Relaxed structures: WMo7N8

Biaxial strain was applied to WMo7N8 in the (0001) plane. Positive strain is tensile. The atoms and the rest of the lattice relaxed, so that the only stress is the imposed one.

WMo7N8 (P-6m2), -0.8% biaxial strain in the (0001) plane, relaxed in PBE (Quantum ESPRESSO):
{"group": "P-6m2", "cell": {"a": 2.836, "c": 22.928}, "sites": [["Mo", "1a", 0, 0, 0], ["Mo", "2g", 0, 0, 0.1247], ["Mo", "2g", 0, 0, 0.2494], ["Mo", "2g", 0, 0, 0.3735], ["N", "2h", "1/3", "2/3", 0.0602], ["N", "2h", "1/3", "2/3", 0.4404], ["N", "2i", "2/3", "1/3", 0.1893], ["N", "2i", "2/3", "1/3", 0.3101], ["W", "1b", 0, 0, 0.5]]}

WMo7N8 (P-6m2), +0.8% biaxial strain in the (0001) plane, relaxed in PBE (Quantum ESPRESSO):
{"group": "P-6m2", "cell": {"a": 2.882, "c": 22.733}, "sites": [["Mo", "1a", 0, 0, 0], ["Mo", "2g", 0, 0, 0.1246], ["Mo", "2g", 0, 0, 0.2493], ["Mo", "2g", 0, 0, 0.3734], ["N", "2h", "1/3", "2/3", 0.0602], ["N", "2h", "1/3", "2/3", 0.4405], ["N", "2i", "2/3", "1/3", 0.1892], ["N", "2i", "2/3", "1/3", 0.3101], ["W", "1b", 0, 0, 0.5]]}

WMo7N8 (P-6m2), +1.6% biaxial strain in the (0001) plane, relaxed in PBE (Quantum ESPRESSO):
{"group": "P-6m2", "cell": {"a": 2.905, "c": 22.634}, "sites": [["Mo", "1a", 0, 0, 0], ["Mo", "2g", 0, 0, 0.1246], ["Mo", "2g", 0, 0, 0.2493], ["Mo", "2g", 0, 0, 0.3734], ["N", "2h", "1/3", "2/3", 0.0603], ["N", "2h", "1/3", "2/3", 0.4405], ["N", "2i", "2/3", "1/3", 0.1891], ["N", "2i", "2/3", "1/3", 0.3102], ["W", "1b", 0, 0, 0.5]]}

WMo7N8 (P-6m2), +1.6% biaxial strain in the (0001) plane, other dimensions held, relaxed in PBE (Quantum ESPRESSO):
{"group": "P-6m2", "cell": {"a": 2.905, "c": 22.831}, "sites": [["Mo", "1a", 0, 0, 0], ["Mo", "2g", 0, 0, 0.1246], ["Mo", "2g", 0, 0, 0.2493], ["Mo", "2g", 0, 0, 0.3733], ["N", "2h", "1/3", "2/3", 0.0602], ["N", "2h", "1/3", "2/3", 0.4408], ["N", "2i", "2/3", "1/3", 0.1892], ["N", "2i", "2/3", "1/3", 0.3101], ["W", "1b", 0, 0, 0.5]]}
